Relaxed structures: Mo2NiAl9

One point defect at a time was put into Mo2NiAl9: Al vacancy (site 1 of 5); Al vacancy (site 4 of 5); Mo-on-Al antisite (site 5 of 5). The perfect cell has 36 atoms. Its lattice was held, and the atoms relaxed.

A neutral Al vacancy (site 1 of 5) in Mo2NiAl9 (P1), 36-atom cell, relaxed in r2SCAN:
35
Lattice="-7.3027 -4.2162 0 7.3027 -4.2162 0 2.4342 1.4054 8.6094" pbc="T T T"
Mo -2.232 -4.045 0.06
Ni -0.011 -2.825 0.114
Ni 4.83 -2.79 0.097
Ni 2.441 -6.941 0.161
Al 1.608 -2.64 2.041
Al -0.866 -7.098 2.072
Al 1.615 -5.632 2.099
Al -3.17 -5.547 2.099
Al -0.706 -4.271 2.114
Al -5.655 -4.174 2.087
Al 3.936 -4.101 2.08
Al -3.264 -2.773 2.111
Al -0.911 -1.446 2.073
Mo 4.813 -5.537 4.211
Mo -0.026 -5.612 4.298
Al -4.845 -2.834 4.288
Al 4.816 -2.784 4.264
Al -0.043 -2.732 4.251
Mo 2.425 -1.389 4.261
Al 2.349 -4.283 4.421
Al 7.269 -4.158 4.395
Al -2.386 -4.096 4.522
Al 0.975 -6.773 6.535
Al 5.553 -4.385 6.524
Al 0.435 -4.101 6.532
Al 3.088 -2.893 6.474
Al 5.761 -1.632 6.514
Al 0.808 -1.341 6.473
Al 3.803 -6.191 6.564
Al 3.254 -0.338 6.583
Al -2.122 -3.922 8.346
Al 2.424 -4.529 8.409
Al 7.185 -4.05 8.505
Mo 4.666 -2.742 8.571
Mo 2.505 1.216 8.6

A neutral Al vacancy (site 1 of 5) in Mo2NiAl9 (P1), 36-atom cell, relaxed in PBEsol:
35
Lattice="-7.3106 -4.2206 0 7.3106 -4.2206 0 2.4369 1.4069 8.5903" pbc="T T T"
Mo -2.243 -4.047 0.06
Ni -0.004 -2.826 0.118
Ni 4.823 -2.791 0.103
Ni 2.444 -6.95 0.166
Al 1.618 -2.651 2.036
Al -0.864 -7.099 2.063
Al 1.606 -5.642 2.093
Al -3.178 -5.549 2.095
Al -0.71 -4.278 2.105
Al -5.655 -4.188 2.081
Al 3.941 -4.117 2.073
Al -3.26 -2.766 2.102
Al -0.907 -1.44 2.066
Mo 4.823 -5.546 4.2
Al -0.039 -2.731 4.231
Mo -0.025 -5.616 4.291
Al -4.845 -2.844 4.273
Al 4.818 -2.791 4.251
Mo 2.426 -1.391 4.256
Al 2.355 -4.304 4.429
Al 7.277 -4.15 4.394
Al -2.377 -4.094 4.534
Al 1.004 -6.732 6.525
Al 3.832 -6.219 6.548
Al 5.556 -4.406 6.518
Al 0.38 -4.087 6.516
Al 3.093 -2.883 6.463
Al 5.767 -1.661 6.503
Al 0.795 -1.358 6.45
Al 3.233 -0.335 6.572
Al -2.122 -3.921 8.311
Al 2.413 -4.532 8.373
Al 7.216 -4.045 8.474
Mo 4.67 -2.76 8.555
Mo 2.515 1.229 8.583

A neutral Al vacancy (site 4 of 5) in Mo2NiAl9 (P1), 36-atom cell, relaxed in r2SCAN:
35
Lattice="-7.3027 -4.2162 0 7.3027 -4.2162 0 2.4342 1.4054 8.6094" pbc="T T T"
Ni 2.445 -6.957 0.096
Ni -0.066 -2.844 0.093
Ni 4.922 -2.847 0.097
Al -3.286 -5.71 2.025
Al -5.581 -4.207 2.014
Al 1.556 -2.741 2.024
Al -0.799 -7.038 2.078
Al 1.635 -5.615 2.08
Al -0.829 -4.224 2.085
Al 4.066 -4.201 2.087
Al -3.251 -2.813 2.092
Al -0.804 -1.413 2.084
Mo 0.017 -5.627 4.284
Mo 4.866 -5.604 4.283
Al 2.424 -4.204 4.335
Al -4.862 -2.84 4.262
Al -0.035 -2.811 4.263
Al 4.895 -2.781 4.26
Mo 2.421 -1.416 4.265
Al -2.439 -4.227 4.411
Al 0.014 0.002 4.369
Al 3.292 -5.646 6.487
Al 5.613 -4.253 6.526
Al 0.763 -4.246 6.494
Al 3.248 -2.754 6.486
Al 8.111 -2.732 6.533
Al 0.877 -1.447 6.527
Al -1.768 -2.742 6.625
Al 5.81 -1.312 6.628
Al 3.257 -0.157 6.625
Al 2.439 -4.212 8.527
Al -0.001 -0.003 8.549
Mo -0.062 -2.863 8.587
Mo -4.796 -2.834 8.582
Mo 4.857 -2.734 8.582

A neutral Al vacancy (site 4 of 5) in Mo2NiAl9 (P1), 36-atom cell, relaxed in PBEsol:
35
Lattice="-7.3106 -4.2206 0 7.3106 -4.2206 0 2.4369 1.4069 8.5903" pbc="T T T"
Ni 2.456 -6.966 0.097
Ni 4.918 -2.856 0.1
Ni -0.064 -2.838 0.097
Al -3.3 -5.713 1.997
Al -5.585 -4.225 1.982
Al 1.567 -2.738 1.999
Al -0.799 -7.037 2.077
Al 1.632 -5.625 2.082
Al -0.825 -4.232 2.087
Al 4.067 -4.211 2.084
Al -3.249 -2.819 2.089
Al -0.809 -1.41 2.077
Al -4.87 -2.853 4.248
Al -0.032 -2.813 4.25
Al 4.899 -2.775 4.245
Mo 0.014 -5.631 4.278
Mo 4.871 -5.614 4.273
Al 2.425 -4.208 4.33
Mo 2.427 -1.416 4.25
Al -2.442 -4.23 4.417
Al 0.014 0.002 4.357
Al 3.301 -5.665 6.471
Al 0.754 -4.251 6.482
Al 5.61 -4.26 6.5
Al 3.256 -2.745 6.47
Al 8.117 -2.727 6.509
Al 0.889 -1.451 6.503
Al -1.763 -2.748 6.635
Al 5.809 -1.312 6.64
Al 3.265 -0.15 6.636
Al 2.445 -4.217 8.506
Al -0.004 -0.005 8.519
Mo -0.028 -2.851 8.571
Mo -4.834 -2.817 8.565
Mo 4.859 -2.77 8.566

A neutral Mo-on-Al antisite (site 5 of 5) in Mo2NiAl9 (P1), 36-atom cell, relaxed in r2SCAN:
36
Lattice="-7.3027 -4.2162 0 7.3027 -4.2162 0 2.4342 1.4054 8.6094" pbc="T T T"
Ni 2.452 -6.9 0.091
Ni 4.945 -2.892 0.09
Ni -0.098 -2.847 0.08
Al -0.807 -7.048 2.066
Al -3.216 -5.661 2.075
Al 1.616 -5.61 2.081
Al -5.64 -4.184 2.055
Al -0.841 -4.199 2.078
Al 4.062 -4.217 2.078
Al -3.258 -2.828 2.088
Al 1.588 -2.792 2.068
Al -0.793 -1.41 2.064
Al 2.427 -7.014 4.261
Mo -0.025 -5.611 4.284
Al 0.005 -2.804 4.256
Al 4.872 -2.831 4.259
Mo -2.43 -1.42 4.285
Mo 2.46 -1.389 4.283
Mo -2.436 -4.231 4.376
Al 2.434 -4.209 4.376
Al 0.01 0.002 4.378
Al 3.324 -5.614 6.539
Al 0.759 -4.284 6.533
Al 5.635 -4.268 6.526
Al -1.667 -2.742 6.527
Al 3.214 -2.736 6.537
Al 8.097 -2.741 6.533
Al 0.881 -1.423 6.525
Al 5.755 -1.429 6.532
Al 3.196 -0.056 6.536
Al -2.419 -4.228 8.584
Al 2.411 -4.202 8.564
Mo -4.809 -2.823 8.58
Mo -0.052 -2.843 8.562
Mo 4.857 -2.769 8.577
Al 0.003 -0.017 8.558

A neutral Mo-on-Al antisite (site 5 of 5) in Mo2NiAl9 (P1), 36-atom cell, relaxed in PBEsol:
36
Lattice="-7.3106 -4.2206 0 7.3106 -4.2206 0 2.4369 1.4069 8.5903" pbc="T T T"
Ni 2.451 -6.937 0.092
Ni 4.928 -2.877 0.091
Ni -0.069 -2.843 0.084
Al -0.81 -7.052 2.057
Al -3.223 -5.655 2.076
Al 1.619 -5.619 2.074
Al -5.657 -4.192 2.052
Al -0.839 -4.206 2.075
Al 4.066 -4.221 2.073
Al -3.258 -2.833 2.084
Al 1.596 -2.799 2.067
Al -0.796 -1.41 2.056
Al 2.436 -7.026 4.247
Al -0.001 -2.81 4.243
Al 4.877 -2.825 4.245
Mo -0.023 -5.616 4.274
Mo -2.434 -1.422 4.274
Mo 2.459 -1.393 4.275
Mo -2.437 -4.232 4.367
Al 2.437 -4.215 4.376
Al 0.007 0.002 4.374
Al 3.331 -5.63 6.529
Al 0.754 -4.289 6.523
Al 5.63 -4.275 6.512
Al -1.657 -2.743 6.506
Al 3.223 -2.731 6.526
Al 8.105 -2.737 6.519
Al 0.891 -1.429 6.512
Al 5.757 -1.436 6.51
Al 3.196 -0.048 6.513
Al 2.418 -4.205 8.542
Mo -0.041 -2.84 8.545
Al -0.001 -0.019 8.536
Al -2.421 -4.228 8.562
Mo -4.83 -2.825 8.56
Mo 4.866 -2.781 8.559
